Relaxed structures: Zr5Te4

Biaxial strain was applied to Zr5Te4 in the (001) plane. Positive strain is tensile. The atoms and the rest of the lattice relaxed, so that the only stress is the imposed one.

Zr5Te4 (I4/m), relaxed in PBEsol (GPAW):
{"group": "I4/m", "cell": {"a": 10.707, "c": 3.795}, "sites": [["Te", "8h", 0.0515, 0.7171, 0], ["Zr", "2a", 0, 0, 0], ["Zr", "8h", 0.1318, 0.1908, 0.5]]}

Zr5Te4 (I4/m), -1.5% biaxial strain in the (001) plane, relaxed in r2SCAN (VASP):
{"group": "I4/m", "cell": {"a": 10.697, "c": 3.926}, "sites": [["Te", "8h", 0.0511, 0.7182, 0], ["Zr", "2a", 0, 0, 0], ["Zr", "8h", 0.1321, 0.1898, 0.5]]}

Zr5Te4 (I4/m), -1.5% biaxial strain in the (001) plane, relaxed in PBEsol (GPAW):
{"group": "I4/m", "cell": {"a": 10.546, "c": 3.841}, "sites": [["Te", "8h", 0.0494, 0.7151, 0], ["Zr", "2a", 0, 0, 0], ["Zr", "8h", 0.1331, 0.1896, 0.5]]}

Zr5Te4 (I4/m), -3% biaxial strain in the (001) plane, relaxed in r2SCAN (VASP):
{"group": "I4/m", "cell": {"a": 10.534, "c": 3.973}, "sites": [["Te", "8h", 0.049, 0.7162, 0], ["Zr", "2a", 0, 0, 0], ["Zr", "8h", 0.1334, 0.1886, 0.5]]}

Zr5Te4 (I4/m), -3% biaxial strain in the (001) plane, relaxed in PBEsol (GPAW):
{"group": "I4/m", "cell": {"a": 10.386, "c": 3.887}, "sites": [["Te", "8h", 0.047, 0.713, 0], ["Zr", "2a", 0, 0, 0], ["Zr", "8h", 0.1346, 0.1883, 0.5]]}

Zr5Te4 (I4/m), -4.5% biaxial strain in the (001) plane, relaxed in r2SCAN (VASP):
{"group": "I4/m", "cell": {"a": 10.371, "c": 4.029}, "sites": [["Te", "8h", 0.0466, 0.7142, 0], ["Zr", "2a", 0, 0, 0], ["Zr", "8h", 0.135, 0.1872, 0.5]]}

Zr5Te4 (I4/m), -4.5% biaxial strain in the (001) plane, relaxed in PBEsol (GPAW):
{"group": "I4/m", "cell": {"a": 10.225, "c": 3.941}, "sites": [["Te", "8h", 0.0442, 0.7109, 0], ["Zr", "2a", 0, 0, 0], ["Zr", "8h", 0.1364, 0.1869, 0.5]]}

Zr5Te4 (I4/m), -4.5% biaxial strain in the (001) plane, other dimensions held, relaxed in r2SCAN (VASP):
{"group": "I4/m", "cell": {"a": 10.371, "c": 3.881}, "sites": [["Te", "8h", 0.0461, 0.7117, 0], ["Zr", "2a", 0, 0, 0], ["Zr", "8h", 0.1356, 0.1884, 0.5]]}

Zr5Te4 (I4/m), -4.5% biaxial strain in the (001) plane, other dimensions held, relaxed in PBEsol (GPAW):
{"group": "I4/m", "cell": {"a": 10.225, "c": 3.795}, "sites": [["Te", "8h", 0.0442, 0.7081, 0], ["Zr", "2a", 0, 0, 0], ["Zr", "8h", 0.1368, 0.1879, 0.5]]}
